Relaxed structures: YScGe2

Films of YScGe2 with (010) faces were cut to different thicknesses. Each has the bulk's composition, and bare surfaces. Indices refer to the conventional cell of the ordered crystal (Pmc21). The in-plane lattice was held at the bulk's, and all atoms relaxed.

YScGe2 (Pmc21), relaxed in r2SCAN+D3(BJ)-ATM:
{"group": "Pmc2_1", "cell": {"a": 3.835, "b": 5.596, "c": 7.722}, "sites": [["Ge", "2a", 0, 0.3976, 0.6381], ["Ge", "2b", 0.5, 0.1068, 0.723], ["Sc", "2b", 0.5, 0.3704, 0.3616], ["Y", "2a", 0, 0.1309, 0.001]]}

The (010) surface of YScGe2 (Pmc21), 5.6 Å film, relaxed in r2SCAN:
8
Lattice="7.7524 0 0 0 3.8492 0 0 0 17.3867" pbc="T T F"
Y 0.141 0 6.594
Ge 2.323 1.925 6.62
Sc 4.787 1.925 7.973
Ge 2.644 0 8.35
Ge 6.52 0 9.036
Sc 0.911 1.925 9.414
Y 4.017 0 10.793
Ge 6.199 1.925 10.767

The (010) surface of YScGe2 (Pmc21), 5.6 Å film, relaxed in PBEsol:
8
Lattice="7.6714 0 0 0 3.8174 0 0 0 17.3867" pbc="T T F"
Y 0.13 0 6.61
Ge 2.301 1.909 6.601
Sc 4.741 1.909 7.999
Ge 2.619 0 8.344
Ge 6.455 0 9.042
Sc 0.905 1.909 9.387
Y 3.965 0 10.777
Ge 6.137 1.909 10.786

The (010) surface of YScGe2 (Pmc21), 5.6 Å film, relaxed in r2SCAN+D3(BJ)-ATM:
8
Lattice="7.723 0 0 0 3.8342 0 0 0 17.3867" pbc="T T F"
Y 0.124 0 6.594
Ge 2.314 1.917 6.616
Sc 4.779 1.917 7.968
Ge 2.64 0 8.338
Ge 6.501 0 9.049
Sc 0.917 1.917 9.419
Y 3.986 0 10.793
Ge 6.176 1.917 10.77

The (010) surface of YScGe2 (Pmc21), 11.1 Å film, relaxed in r2SCAN:
16
Lattice="7.7524 0 0 0 3.8492 0 0 0 22.9502" pbc="T T F"
Ge 2.338 1.925 6.525
Y 0.114 0 6.584
Sc 4.86 1.925 7.973
Ge 2.71 0 8.163
Ge 6.63 0 9.144
Sc 1.03 1.925 9.424
Y 3.849 0 10.75
Ge 6.011 1.925 10.822
Ge 2.135 1.925 12.128
Y 7.725 0 12.2
Sc 4.906 1.925 13.526
Ge 2.754 0 13.806
Ge 6.586 0 14.787
Sc 0.984 1.925 14.977
Y 3.99 0 16.366
Ge 6.214 1.925 16.425

The (010) surface of YScGe2 (Pmc21), 11.1 Å film, relaxed in PBEsol:
16
Lattice="7.6714 0 0 0 3.8174 0 0 0 22.9502" pbc="T T F"
Ge 2.316 1.909 6.543
Y 0.104 0 6.635
Sc 4.807 1.909 8.025
Ge 2.682 0 8.197
Ge 6.561 0 9.175
Sc 1.019 1.909 9.435
Y 3.815 0 10.762
Ge 5.949 1.909 10.847
Ge 2.113 1.909 12.103
Y 7.651 0 12.188
Sc 4.855 1.909 13.515
Ge 2.725 0 13.775
Ge 6.517 0 14.753
Sc 0.971 1.909 14.925
Y 3.94 0 16.315
Ge 6.151 1.909 16.407

The (010) surface of YScGe2 (Pmc21), 11.1 Å film, relaxed in r2SCAN+D3(BJ)-ATM:
16
Lattice="7.723 0 0 0 3.8342 0 0 0 22.9502" pbc="T T F"
Ge 2.33 1.917 6.534
Y 0.102 0 6.592
Sc 4.845 1.917 7.983
Ge 2.7 0 8.17
Ge 6.609 0 9.157
Sc 1.028 1.917 9.433
Y 3.834 0 10.752
Ge 5.989 1.917 10.826
Ge 2.127 1.917 12.124
Y 7.696 0 12.198
Sc 4.89 1.917 13.517
Ge 2.747 0 13.794
Ge 6.561 0 14.78
Sc 0.984 1.917 14.967
Y 3.963 0 16.358
Ge 6.191 1.917 16.416

The (010) surface of YScGe2 (Pmc21), 16.7 Å film, relaxed in r2SCAN:
24
Lattice="7.7524 0 0 0 3.8492 0 0 0 28.5136" pbc="T T F"
Ge 2.342 1.925 6.498
Y 0.115 0 6.559
Sc 4.87 1.925 7.945
Ge 2.717 0 8.132
Ge 6.639 0 9.128
Sc 1.037 1.925 9.394
Y 3.863 0 10.718
Ge 6.02 1.925 10.813
Ge 2.132 1.925 12.067
Y 7.727 0 12.175
Sc 4.934 1.925 13.526
Ge 2.791 0 13.692
Ge 6.667 0 14.822
Sc 1.058 1.925 14.988
Y 3.851 0 16.339
Ge 6.008 1.925 16.447
Ge 2.144 1.925 17.7
Y 7.739 0 17.796
Sc 4.913 1.925 19.119
Ge 2.763 0 19.386
Ge 6.593 0 20.381
Sc 0.994 1.925 20.569
Y 3.991 0 21.955
Ge 6.219 1.925 22.015

The (010) surface of YScGe2 (Pmc21), 16.7 Å film, relaxed in PBEsol:
24
Lattice="7.6714 0 0 0 3.8174 0 0 0 28.5136" pbc="T T F"
Ge 2.319 1.909 6.542
Y 0.106 0 6.636
Sc 4.816 1.909 8.027
Ge 2.687 0 8.194
Ge 6.571 0 9.184
Sc 1.027 1.909 9.434
Y 3.828 0 10.755
Ge 5.958 1.909 10.862
Ge 2.115 1.909 12.08
Y 7.652 0 12.191
Sc 4.881 1.909 13.534
Ge 2.758 0 13.701
Ge 6.593 0 14.813
Sc 1.045 1.909 14.98
Y 3.816 0 16.322
Ge 5.951 1.909 16.434
Ge 2.122 1.909 17.652
Y 7.663 0 17.759
Sc 4.862 1.909 19.079
Ge 2.735 0 19.33
Ge 6.522 0 20.32
Sc 0.981 1.909 20.487
Y 3.941 0 21.877
Ge 6.155 1.909 21.972

The (010) surface of YScGe2 (Pmc21), 16.7 Å film, relaxed in r2SCAN+D3(BJ)-ATM:
24
Lattice="7.723 0 0 0 3.8342 0 0 0 28.5136" pbc="T T F"
Ge 2.333 1.917 6.518
Y 0.103 0 6.578
Sc 4.854 1.917 7.966
Ge 2.706 0 8.151
Ge 6.617 0 9.151
Sc 1.035 1.917 9.413
Y 3.848 0 10.731
Ge 5.997 1.917 10.827
Ge 2.125 1.917 12.075
Y 7.699 0 12.183
Sc 4.917 1.917 13.527
Ge 2.781 0 13.694
Ge 6.643 0 14.82
Sc 1.055 1.917 14.986
Y 3.837 0 16.331
Ge 5.987 1.917 16.438
Ge 2.136 1.917 17.687
Y 7.71 0 17.783
Sc 4.896 1.917 19.101
Ge 2.756 0 19.363
Ge 6.568 0 20.363
Sc 0.993 1.917 20.547
Y 3.964 0 21.936
Ge 6.195 1.917 21.996
